Relaxed structures: RbNaLiAs

In RbNaLiAs, every As atom was replaced by P or Sb. Each began in the structure of RbNaLiAs, and the atoms and the lattice relaxed within its symmetry.

RbNaLiAs (R3m), relaxed in PBEsol (VASP):
{"group": "R3m", "cell": {"a": 4.723, "c": 18.501}, "sites": [["As", "3a", 0, 0, 0.2041], ["Li", "3a", 0, 0, 0.5376], ["Na", "3a", 0, 0, 0.8164], ["Rb", "3a", 0, 0, 0.9997]]}

RbNaLiAs (R3m), relaxed in r2SCAN (VASP):
{"group": "R3m", "cell": {"a": 4.75, "c": 18.719}, "sites": [["As", "3a", 0, 0, 0.2023], ["Li", "3a", 0, 0, 0.5362], ["Na", "3a", 0, 0, 0.8193], ["Rb", "3a", 0, 0, 0.9999]]}

RbNaLiP (R3m), relaxed in PBEsol (VASP):
{"group": "R3m", "cell": {"a": 4.595, "c": 18.284}, "sites": [["Li", "3a", 0, 0, 0.5381], ["Na", "3a", 0, 0, 0.8168], ["P", "3a", 0, 0, 0.204], ["Rb", "3a", 0, 0, 0.9989]]}

RbNaLiP (R3m), relaxed in r2SCAN (VASP):
{"group": "R3m", "cell": {"a": 4.625, "c": 18.467}, "sites": [["Li", "3a", 0, 0, 0.5363], ["Na", "3a", 0, 0, 0.8197], ["P", "3a", 0, 0, 0.2022], ["Rb", "3a", 0, 0, 0.9996]]}

RbNaLiP (R3m), relaxed in mBEEF (VASP):
{"group": "R3m", "cell": {"a": 4.594, "c": 18.454}, "sites": [["Li", "3a", 0, 0, 0.5353], ["Na", "3a", 0, 0, 0.8211], ["P", "3a", 0, 0, 0.2013], ["Rb", "3a", 0, 0, 0.0001]]}

RbNaLiSb (R3m), relaxed in PBEsol (VASP):
{"group": "R3m", "cell": {"a": 5.029, "c": 18.973}, "sites": [["Li", "3a", 0, 0, 0.4635], ["Na", "3a", 0, 0, 0.1842], ["Rb", "3a", 0, 0, 0.9993], ["Sb", "3a", 0, 0, 0.7952]]}

RbNaLiSb (R3m), relaxed in r2SCAN (VASP):
{"group": "R3m", "cell": {"a": 5.072, "c": 19.295}, "sites": [["Li", "3a", 0, 0, 0.465], ["Na", "3a", 0, 0, 0.1811], ["Rb", "3a", 0, 0, 0.9992], ["Sb", "3a", 0, 0, 0.7969]]}

RbNaLiSb (R3m), relaxed in mBEEF (VASP):
{"group": "R3m", "cell": {"a": 5.033, "c": 19.274}, "sites": [["Li", "3a", 0, 0, 0.4663], ["Na", "3a", 0, 0, 0.18], ["Rb", "3a", 0, 0, 0.9985], ["Sb", "3a", 0, 0, 0.7973]]}

RbNaLiP (R3m), held on the lattice of RbNaLiAs, relaxed in HSE06 (VASP):
{"group": "R3m", "cell": {"a": 4.746, "c": 18.747}, "sites": [["Li", "3a", 0, 0, 0.5351], ["Na", "3a", 0, 0, 0.8223], ["P", "3a", 0, 0, 0.2011], ["Rb", "3a", 0, 0, 0.9993]]}

RbNaLiP (R3m), held on the lattice of RbNaLiAs, relaxed in PBEsol (VASP):
{"group": "R3m", "cell": {"a": 4.722, "c": 18.504}, "sites": [["Li", "3a", 0, 0, 0.5364], ["Na", "3a", 0, 0, 0.8197], ["P", "3a", 0, 0, 0.2024], ["Rb", "3a", 0, 0, 0.9992]]}

RbNaLiP (R3m), held on the lattice of RbNaLiAs, relaxed in r2SCAN (VASP):
{"group": "R3m", "cell": {"a": 4.751, "c": 18.721}, "sites": [["Li", "3a", 0, 0, 0.4662], ["Na", "3a", 0, 0, 0.1765], ["P", "3a", 0, 0, 0.7996], ["Rb", "3a", 0, 0, 0.9999]]}

RbNaLiP (R3m), held on the lattice of RbNaLiAs, relaxed in mBEEF (VASP):
{"group": "R3m", "cell": {"a": 4.715, "c": 18.807}, "sites": [["Li", "3a", 0, 0, 0.4646], ["Na", "3a", 0, 0, 0.1778], ["P", "3a", 0, 0, 0.7996], ["Rb", "3a", 0, 0, 0.0002]]}
